Y6Pd2LiHg3 (I4mm)

Y6Pd2LiHg3 was modelled from Y3PdAg2 (P4/mmm) by replacing 25% of the Ag by Li in an ordered pattern, then replacing Ag by Hg.

How was it computed?
r2SCAN: meta-GGA DFT (our DFT code), gave the structure
HSE06: hybrid DFT (our DFT code), relaxed for itself
PBEsol: plane-wave DFT (our DFT code), relaxed for itself

Computing times, on virtual CPUs of a shared AMD EPYC server
Method | k-points | One run
r2SCAN (our DFT code) | 7×7×7 | 2.7 min on 1 CPU
PBEsol (our DFT code) | 7×7×7 | 80 s on 1 CPU
r2SCAN+SOC (our DFT code) | 7×7×7 | 2.1 min on 4 CPUs
HISS (our DFT code) | 7×7×7 | 85 s on 16 CPUs
HSE06 (our DFT code) | 7×7×7 | 84 s on 16 CPUs
One run is the wall time to compute the 12-atom cell from scratch, at fixed geometry with those k-points, plus any analysis of its bands, orbitals and charges, which differs between methods.

HSE06 tends to make a metal's bands too wide and its moments too large, so a GGA is often nearer to measurement. The density of states is a broadened average over interpolated bands, and can be 20% or more from the value at the Fermi level itself.

Where are the atoms?
data_Y6Pd2LiHg3
_symmetry_space_group_name_H-M 'I4mm'
_symmetry_Int_Tables_number 107
_cell_length_a 5.097
_cell_length_b 5.097
_cell_length_c 22.093
_cell_angle_alpha 90
_cell_angle_beta 90
_cell_angle_gamma 90
loop_
_atom_site_label
_atom_site_fract_x
_atom_site_fract_y
_atom_site_fract_z
Y1 0 0.5 0.4997
Y2 0 0.5 0.1735
Y3 0 0.5 0.3263
Pd1 0 0 0.2428
Pd2 0 0 0.754
Li1 0 0 0.0872
Hg1 0 0 0.5845
Hg2 0 0 0.4142
Hg3 0 0 0.9183

What does the calculation predict?
Property | r2SCAN | HSE06 | PBEsol
Formation energy (eV/atom) | −0.618 | −0.673 | −0.601
Volume per atom (Å³) | 23.92 | 24.07 | 23.16
Bulk modulus (GPa) | n/a | n/a | 73
Density of states within 0.4 eV of E_F (states/eV per atom) | 0.65 | 0.53 | 0.77
Shear modulus (GPa) | n/a | n/a | 29
Debye temperature from elasticity (K) | n/a | n/a | 223

It has no band gap in r2SCAN, and the states at the Fermi level are mainly Y d. It has none in HISS or HSE06 either. GAM in the program VASP disagrees on the formation energy, giving −0.288 eV/atom.

What is known of its stability?
At 0 K, r2SCAN finds no imaginary vibration at the zone centre.